Relaxed structures: CdZnGeO4

One point defect at a time was put into CdZnGeO4: O vacancy (4-fold site); Zn vacancy; Zn-on-Cd antisite. The perfect cell has 28 atoms. Its lattice was held, and the atoms relaxed.

CdZnGeO4 (Cmcm), relaxed in r2SCAN (our DFT code):
{"group": "Cmcm", "cell": {"a": 6.015, "b": 9.2, "c": 6.309}, "sites": [["Cd", "4a", 0, 0, 0], ["Ge", "4c", 0, 0.3552, 0.75], ["O", "8f", 0, 0.2481, 0.5215], ["O", "8g", 0.2206, 0.4854, 0.75], ["Zn", "4c", 0, 0.3429, 0.25]]}

CdZnGeO4 (Cmcm), relaxed in PBEsol (our DFT code):
{"group": "Cmcm", "cell": {"a": 5.999, "b": 9.214, "c": 6.295}, "sites": [["Cd", "4a", 0, 0, 0], ["Ge", "4c", 0, 0.3544, 0.75], ["O", "8f", 0, 0.2468, 0.5199], ["O", "8g", 0.2214, 0.4861, 0.75], ["Zn", "4c", 0, 0.3436, 0.25]]}

CdZnGeO4 (Cmcm), relaxed in SG4 (VASP):
{"group": "Cmcm", "cell": {"a": 6.019, "b": 9.238, "c": 6.309}, "sites": [["Cd", "4a", 0, 0, 0], ["Ge", "4c", 0, 0.3546, 0.75], ["O", "8f", 0, 0.2472, 0.5209], ["O", "8g", 0.2208, 0.4856, 0.75], ["Zn", "4c", 0, 0.3436, 0.25]]}

CdZnGeO4 (Cmcm), relaxed in r2SCAN+D3(BJ) (our DFT code):
{"group": "Cmcm", "cell": {"a": 5.988, "b": 9.173, "c": 6.294}, "sites": [["Cd", "4a", 0, 0, 0], ["Ge", "4c", 0, 0.3551, 0.75], ["O", "8f", 0, 0.2478, 0.5214], ["O", "8g", 0.221, 0.4856, 0.75], ["Zn", "4c", 0, 0.3426, 0.25]]}

CdZnGeO4 (Cmcm), relaxed in r2SCAN0 (our DFT code):
{"group": "Cmcm", "cell": {"a": 5.982, "b": 9.132, "c": 6.283}, "sites": [["Cd", "4a", 0, 0, 0], ["Ge", "4c", 0, 0.3553, 0.75], ["O", "8f", 0, 0.2487, 0.5223], ["O", "8g", 0.2204, 0.4846, 0.75], ["Zn", "4c", 0, 0.3431, 0.25]]}

A neutral O vacancy (4-fold site) in CdZnGeO4 (Cmcm), 28-atom cell, relaxed in r2SCAN (our DFT code) (doubtful: the result may have an error that comes from the set-up or the analysis):
27
Lattice="-6.0149 0 0 3.0074 -4.6001 6.3091 -3.0074 4.6001 6.3091" pbc="T T T"
O -4.34 -0.122 1.599
O -1.674 -0.119 1.633
Cd -6.014 0.067 3.206
O 0.004 -2.24 3.298
O -3.018 2.291 3.321
Ge -0.057 -3.248 4.732
Zn -3.41 -1.622 4.732
O -4.255 0.119 4.732
Ge -2.704 1.212 4.732
Zn -5.928 3.173 4.732
O -3.018 2.291 6.143
O 0.004 -2.24 6.166
Cd -6.014 0.067 6.258
Cd -3.011 4.531 6.317
O -3.005 -2.344 6.442
O -5.994 2.322 6.457
O -1.674 -0.119 7.831
Zn -0.017 -3.12 7.905
Ge -3.008 -1.312 7.858
O -4.34 -0.122 7.865
Zn -3.024 1.48 7.868
Ge -6.016 3.288 7.915
O -2.986 -2.278 9.315
O -6.013 2.256 9.33
Cd -0.004 -0.069 9.455
O -4.343 0.128 11.041
O -1.683 0.205 11.041

A neutral O vacancy (4-fold site) in CdZnGeO4 (Cmcm), 28-atom cell, relaxed in PBEsol (our DFT code) (doubtful: the result may have an error that comes from the set-up or the analysis):
27
Lattice="-5.9992 0 0 2.9996 -4.6071 6.2951 -2.9996 4.6071 6.2951" pbc="T T T"
O -4.335 -0.116 1.599
O -1.666 -0.113 1.634
Cd -6.003 0.063 3.206
O 0.01 -2.233 3.281
O -3.003 2.311 3.303
Ge -0.056 -3.248 4.721
Zn -3.407 -1.621 4.721
O -4.241 0.119 4.721
Ge -2.688 1.229 4.721
Zn -5.927 3.183 4.721
O -3.003 2.311 6.14
O 0.01 -2.233 6.162
Cd -6.003 0.063 6.236
Cd -3.007 4.54 6.306
O -2.99 -2.361 6.417
O -5.977 2.311 6.434
Ge -3.003 -1.322 7.839
O -4.335 -0.116 7.844
O -1.666 -0.113 7.808
Zn -3.017 1.475 7.85
Zn -0.017 -3.132 7.888
Ge -6.003 3.285 7.898
O -2.978 -2.296 9.304
O -5.989 2.246 9.321
Cd -0.007 -0.067 9.431
O -4.34 0.122 11.016
O -1.676 0.192 11.016

A neutral O vacancy (4-fold site) in CdZnGeO4 (Cmcm), 28-atom cell, relaxed in r2SCAN+D3(BJ) (our DFT code) (doubtful: the result may have an error that comes from the set-up or the analysis):
27
Lattice="-5.9882 0 0 2.9941 -4.5864 6.2944 -2.9941 4.5864 6.2944" pbc="T T T"
O -4.328 -0.121 1.601
O -1.667 -0.115 1.628
Cd -6 0.069 3.209
O 0.006 -2.228 3.289
O -2.999 2.283 3.315
Ge -0.058 -3.237 4.721
Zn -3.398 -1.627 4.721
O -4.227 0.116 4.721
Ge -2.681 1.204 4.721
Zn -5.895 3.162 4.721
O -2.999 2.283 6.127
O 0.006 -2.228 6.152
Cd -6 0.069 6.232
Cd -2.998 4.516 6.305
O -2.985 -2.342 6.427
O -5.964 2.315 6.442
Ge -2.998 -1.308 7.838
O -4.328 -0.121 7.84
O -1.667 -0.115 7.813
Zn -3.017 1.479 7.85
Zn -0.023 -3.107 7.886
Ge -5.992 3.278 7.898
O -2.97 -2.272 9.294
O -5.979 2.244 9.309
Cd -0.004 -0.071 9.431
O -4.325 0.125 11.015
O -1.671 0.208 11.015

A neutral O vacancy (4-fold site) in CdZnGeO4 (Cmcm), 28-atom cell, relaxed in HSE06 (our DFT code) (doubtful: the result may have an error that comes from the set-up or the analysis):
27
Lattice="-6.035 0 0 3.0175 -4.6072 6.3211 -3.0175 4.6072 6.3211" pbc="T T T"
O -4.347 -0.132 1.594
O -1.68 -0.132 1.634
Cd -6.023 0.062 3.196
O -0.001 -2.251 3.307
O -3.026 2.297 3.325
Ge -0.053 -3.254 4.741
Zn -3.391 -1.593 4.741
O -4.285 0.131 4.741
Ge -2.733 1.224 4.741
Zn -5.962 3.182 4.741
O -0.001 -2.251 6.175
O -3.026 2.297 6.156
Cd -6.023 0.062 6.285
Cd -3.021 4.54 6.325
O -3.023 -2.337 6.457
O -6.018 2.324 6.473
O -1.68 -0.132 7.847
Zn -0.01 -3.137 7.92
Ge -3.017 -1.317 7.876
O -4.347 -0.132 7.887
Zn -3.027 1.471 7.883
Ge -6.034 3.29 7.927
O -3 -2.283 9.329
O -6.041 2.27 9.346
Cd -0.004 -0.067 9.478
O -4.357 0.14 11.062
O -1.696 0.205 11.062

A neutral O vacancy (4-fold site) in CdZnGeO4 (Cmcm), 28-atom cell, relaxed in r2SCAN0 (our DFT code) (doubtful: the result may have an error that comes from the set-up or the analysis):
27
Lattice="-5.9819 0 0 2.9909 -4.5662 6.2827 -2.9909 4.5662 6.2827" pbc="T T T"
O -4.314 -0.129 1.59
O -1.666 -0.126 1.621
Cd -5.981 0.068 3.185
O 0.003 -2.227 3.289
O -2.997 2.268 3.311
Ge -0.056 -3.224 4.712
Zn -3.385 -1.605 4.712
O -4.237 0.125 4.712
Ge -2.698 1.2 4.712
Zn -5.894 3.15 4.712
O 0.003 -2.227 6.135
O -2.997 2.268 6.113
Cd -5.981 0.068 6.239
Cd -2.993 4.497 6.289
O -2.993 -2.32 6.421
O -5.961 2.31 6.436
Ge -2.992 -1.302 7.826
O -4.314 -0.129 7.834
O -1.666 -0.126 7.803
Zn -3.006 1.466 7.836
Zn -0.015 -3.1 7.871
Ge -5.983 3.265 7.881
O -2.97 -2.256 9.271
O -5.984 2.247 9.286
Cd -0.002 -0.069 9.418
O -4.317 0.135 10.995
O -1.675 0.213 10.995

A neutral Zn vacancy in CdZnGeO4 (Cmcm), 28-atom cell, spin-polarized, relaxed in r2SCAN (our DFT code):
{"group": "Imm2", "cell": {"a": 6.015, "b": 12.618, "c": 9.2}, "sites": [["Cd", "4d", 0, 0.123, 0.9989], ["Cd", "4d", 0, 0.3744, 0.0011], ["Ge", "2a", 0, 0, 0.6386], ["Ge", "2b", 0, 0.5, 0.6434], ["Ge", "4d", 0, 0.2472, 0.3539], ["O", "4c", 0.2188, 0.5, 0.5122], ["O", "4c", 0.2453, 0, 0.5349], ["O", "4d", 0, 0.1139, 0.7509], ["O", "4d", 0, 0.1372, 0.2408], ["O", "4d", 0, 0.363, 0.2519], ["O", "4d", 0, 0.3838, 0.7485], ["O", "8e", 0.2214, 0.2468, 0.4845], ["Zn", "2b", 0, 0.5, 0.3381], ["Zn", "4d", 0, 0.2476, 0.6559]]}

A neutral Zn vacancy in CdZnGeO4 (Cmcm), 28-atom cell, spin-polarized, relaxed in PBEsol (our DFT code):
{"group": "Imm2", "cell": {"a": 5.999, "b": 12.59, "c": 9.214}, "sites": [["Cd", "4d", 0, 0.1239, 0.0001], ["Cd", "4d", 0, 0.3744, 0.0017], ["Ge", "2a", 0, 0, 0.6403], ["Ge", "2b", 0, 0.5, 0.6459], ["Ge", "4d", 0, 0.2453, 0.3505], ["O", "4c", 0.2194, 0.5, 0.5119], ["O", "4c", 0.2459, 0, 0.5348], ["O", "4d", 0, 0.1151, 0.7531], ["O", "4d", 0, 0.1366, 0.2366], ["O", "4d", 0, 0.3642, 0.2513], ["O", "4d", 0, 0.3831, 0.7509], ["O", "8e", 0.2215, 0.2462, 0.4847], ["Zn", "2b", 0, 0.5, 0.3405], ["Zn", "4d", 0, 0.2485, 0.6546]]}

A neutral Zn vacancy in CdZnGeO4 (Cmcm), 28-atom cell, spin-polarized, relaxed in r2SCAN+D3(BJ) (our DFT code):
{"group": "Imm2", "cell": {"a": 5.988, "b": 12.589, "c": 9.173}, "sites": [["Cd", "4d", 0, 0.123, 0.9995], ["Cd", "4d", 0, 0.3741, 0.0008], ["Ge", "2a", 0, 0, 0.6387], ["Ge", "2b", 0, 0.5, 0.6436], ["Ge", "4d", 0, 0.2465, 0.3534], ["O", "4c", 0.219, 0.5, 0.5117], ["O", "4c", 0.2456, 0, 0.5341], ["O", "4d", 0, 0.1139, 0.7512], ["O", "4d", 0, 0.1359, 0.2414], ["O", "4d", 0, 0.3627, 0.2514], ["O", "4d", 0, 0.3838, 0.7489], ["O", "8e", 0.2219, 0.2468, 0.4847], ["Zn", "2b", 0, 0.5, 0.3375], ["Zn", "4d", 0, 0.2476, 0.6563]]}

A neutral Zn vacancy in CdZnGeO4 (Cmcm), 28-atom cell, spin-polarized, relaxed in HSE06 (our DFT code):
{"group": "Imm2", "cell": {"a": 6.035, "b": 12.642, "c": 9.214}, "sites": [["Cd", "4d", 0, 0.1222, 0.9894], ["Cd", "4d", 0, 0.3787, 0.9998], ["Ge", "2a", 0, 0, 0.6318], ["Ge", "2b", 0, 0.5, 0.6436], ["Ge", "4d", 0, 0.2552, 0.3631], ["O", "4c", 0.2198, 0.5, 0.5142], ["O", "4c", 0.2407, 0, 0.5297], ["O", "4d", 0, 0.1122, 0.7487], ["O", "4d", 0, 0.1378, 0.2496], ["O", "4d", 0, 0.3631, 0.2507], ["O", "4d", 0, 0.3838, 0.7468], ["O", "8e", 0.2233, 0.2506, 0.4856], ["Zn", "2b", 0, 0.5, 0.3376], ["Zn", "4d", 0, 0.246, 0.6586]]}

A neutral Zn vacancy in CdZnGeO4 (Cmcm), 28-atom cell, spin-polarized, relaxed in r2SCAN0 (our DFT code):
{"group": "Imm2", "cell": {"a": 5.982, "b": 12.565, "c": 9.132}, "sites": [["Cd", "4d", 0, 0.122, 0.9903], ["Cd", "4d", 0, 0.3783, 0.9988], ["Ge", "2a", 0, 0, 0.6318], ["Ge", "2b", 0, 0.5, 0.643], ["Ge", "4d", 0, 0.2551, 0.3637], ["O", "4c", 0.2196, 0.5, 0.5132], ["O", "4c", 0.2407, 0, 0.5296], ["O", "4d", 0, 0.1119, 0.749], ["O", "4d", 0, 0.1368, 0.2507], ["O", "4d", 0, 0.3623, 0.25], ["O", "4d", 0, 0.3839, 0.7461], ["O", "8e", 0.2236, 0.2507, 0.486], ["Zn", "2b", 0, 0.5, 0.3354], ["Zn", "4d", 0, 0.2458, 0.6597]]}

A neutral Zn-on-Cd antisite in CdZnGeO4 (Cmcm), 28-atom cell, relaxed in r2SCAN (our DFT code):
{"group": "C2/m", "cell": {"a": 15.616, "b": 6.015, "c": 9.2, "beta": 126.1}, "sites": [["Cd", "2a", 0, 0, 0], ["Cd", "4i", 0.2481, 0.5, 0.7506], ["Ge", "4i", 0.1219, 0, 0.7642], ["Ge", "4i", 0.1238, 0.5, 0.2731], ["O", "4i", 0.0101, 0, 0.7638], ["O", "4i", 0.011, 0.5, 0.2739], ["O", "4i", 0.2379, 0, 0.9848], ["O", "4i", 0.24, 0.5, 0.4929], ["O", "8j", 0.1179, 0.2271, 0.6323], ["O", "8j", 0.1245, 0.2809, 0.1414], ["Zn", "2d", 0, 0.5, 0.5], ["Zn", "4i", 0.1233, 0.5, 0.9662], ["Zn", "4i", 0.1247, 0, 0.4675]]}

A neutral Zn-on-Cd antisite in CdZnGeO4 (Cmcm), 28-atom cell, relaxed in PBEsol (our DFT code):
{"group": "C2/m", "cell": {"a": 15.602, "b": 5.999, "c": 9.214, "beta": 126.2}, "sites": [["Cd", "2a", 0, 0, 0], ["Cd", "4i", 0.2481, 0.5, 0.7505], ["Ge", "4i", 0.1217, 0, 0.7649], ["Ge", "4i", 0.1236, 0.5, 0.2735], ["O", "4i", 0.009, 0, 0.7639], ["O", "4i", 0.01, 0.5, 0.2738], ["O", "4i", 0.2384, 0, 0.9869], ["O", "4i", 0.2405, 0.5, 0.4947], ["O", "8j", 0.1178, 0.228, 0.6315], ["O", "8j", 0.1245, 0.2801, 0.1405], ["Zn", "2d", 0, 0.5, 0.5], ["Zn", "4i", 0.1236, 0.5, 0.967], ["Zn", "4i", 0.125, 0, 0.4687]]}

A neutral Zn-on-Cd antisite in CdZnGeO4 (Cmcm), 28-atom cell, relaxed in SG4 (VASP):
{"group": "C2/m", "cell": {"a": 15.639, "b": 6.019, "c": 9.238, "beta": 126.21}, "sites": [["Cd", "2a", 0, 0, 0], ["Cd", "4i", 0.248, 0.5, 0.7506], ["Ge", "4i", 0.1216, 0, 0.7646], ["Ge", "4i", 0.1236, 0.5, 0.2735], ["O", "4i", 0.0094, 0, 0.764], ["O", "4i", 0.0104, 0.5, 0.2741], ["O", "4i", 0.2379, 0, 0.9859], ["O", "4i", 0.24, 0.5, 0.4939], ["O", "8j", 0.1176, 0.2275, 0.6319], ["O", "8j", 0.1245, 0.2808, 0.1413], ["Zn", "2d", 0, 0.5, 0.5], ["Zn", "4i", 0.1235, 0.5, 0.9672], ["Zn", "4i", 0.1251, 0, 0.4689]]}

A neutral Zn-on-Cd antisite in CdZnGeO4 (Cmcm), 28-atom cell, relaxed in r2SCAN+D3(BJ) (our DFT code):
{"group": "C2/m", "cell": {"a": 15.576, "b": 5.988, "c": 9.173, "beta": 126.08}, "sites": [["Cd", "2a", 0, 0, 0], ["Cd", "4i", 0.2481, 0.5, 0.7508], ["Ge", "4i", 0.1218, 0, 0.7641], ["Ge", "4i", 0.1238, 0.5, 0.2733], ["O", "4i", 0.01, 0, 0.7641], ["O", "4i", 0.011, 0.5, 0.2743], ["O", "4i", 0.2379, 0, 0.9851], ["O", "4i", 0.2401, 0.5, 0.4934], ["O", "8j", 0.1177, 0.2276, 0.6319], ["O", "8j", 0.1245, 0.2806, 0.1413], ["Zn", "2d", 0, 0.5, 0.5], ["Zn", "4i", 0.1232, 0.5, 0.9658], ["Zn", "4i", 0.1247, 0, 0.4673]]}

A neutral Zn-on-Cd antisite in CdZnGeO4 (Cmcm), 28-atom cell, relaxed in HSE06 (our DFT code):
{"group": "C2/m", "cell": {"a": 15.644, "b": 6.035, "c": 9.214, "beta": 126.09}, "sites": [["Cd", "2a", 0, 0, 0], ["Cd", "4i", 0.2481, 0.5, 0.75], ["Ge", "4i", 0.1221, 0, 0.7648], ["Ge", "4i", 0.124, 0.5, 0.2729], ["O", "4i", 0.0104, 0, 0.7637], ["O", "4i", 0.0114, 0.5, 0.2729], ["O", "4i", 0.2377, 0, 0.9845], ["O", "4i", 0.2398, 0.5, 0.4918], ["O", "8j", 0.1184, 0.2261, 0.634], ["O", "8j", 0.1244, 0.2813, 0.1422], ["Zn", "2d", 0, 0.5, 0.5], ["Zn", "4i", 0.1235, 0.5, 0.9673], ["Zn", "4i", 0.1245, 0, 0.4684]]}

A neutral Zn-on-Cd antisite in CdZnGeO4 (Cmcm), 28-atom cell, relaxed in r2SCAN0 (our DFT code):
{"group": "C2/m", "cell": {"a": 15.534, "b": 5.982, "c": 9.132, "beta": 126.01}, "sites": [["Cd", "2a", 0, 0, 0], ["Cd", "4i", 0.2481, 0.5, 0.7505], ["Ge", "4i", 0.1221, 0, 0.7643], ["Ge", "4i", 0.124, 0.5, 0.2731], ["O", "4i", 0.0107, 0, 0.764], ["O", "4i", 0.0117, 0.5, 0.2737], ["O", "4i", 0.2376, 0, 0.9841], ["O", "4i", 0.2397, 0.5, 0.492], ["O", "8j", 0.1182, 0.2265, 0.6334], ["O", "8j", 0.1244, 0.2812, 0.1422], ["Zn", "2d", 0, 0.5, 0.5], ["Zn", "4i", 0.1232, 0.5, 0.9663], ["Zn", "4i", 0.1244, 0, 0.4674]]}
